Computed properties of In4AlN3As2 (R3m)

In4AlN3As2 was modelled from In4AlN3P2 (R3m; itself made from InN by substitution) by replacing P by As.

How was it computed?
PBE: plane-wave DFT (VASP), gave the structure
PET-OMat-S: machine-learned potential, relaxed for itself

Computing times, on virtual CPUs of a shared server
Method | k-points | Work | Runs | Total CPU time
PBE (VASP) | 9×9×9 | 4 cells of 10 atoms, relaxed | 22 | 3.7 h
PET-OMat-S | n/a | 4 cells of 10 atoms, relaxed, some with phonons and elastic constants | 192 | 3.4 min
This crystal was computed as one of a series. A total includes any relaxation, mostly from another method's geometry, and further runs for band edges, spin states, other properties or references, whose cells and meshes can differ.

A machine-learned potential finds that this structure, once disturbed, distorts and gains at least 143 meV per atom. The density of states is a broadened average over interpolated bands, and can be 20% or more from the value at the Fermi level itself. In a related crystal, the density of states at E_F still moved on a denser k-mesh.

Where are the atoms?
data_In4AlN3As2
_symmetry_space_group_name_H-M 'R3m'
_symmetry_Int_Tables_number 160
_cell_length_a 3.739
_cell_length_b 3.739
_cell_length_c 48.291
_cell_angle_alpha 90
_cell_angle_beta 90
_cell_angle_gamma 120
loop_
_atom_site_label
_atom_site_fract_x
_atom_site_fract_y
_atom_site_fract_z
N1 0 0 0.0457
N2 0 0 0.4383
N3 0 0 0.6637
Al1 0 0 0.007
As1 0 0 0.8408
As2 0 0 0.2567
In1 0 0 0.3926
In2 0 0 0.7844
In3 0 0 0.2023
In4 0 0 0.6186

What does the calculation predict?
Formation energy (eV/atom): PBE gives 0.030, PET-OMat-S gives −0.011
Volume per atom (Å³): PBE gives 19.49, PET-OMat-S gives 19.28
Density of states at E_F (states/eV per atom): PBE gives 0.18

It has no band gap in PBE.

What is known of its stability?
At 0 K, PET-OMat-S finds a vibration that is very soft or unstable. In PBE it is unstable against its elements.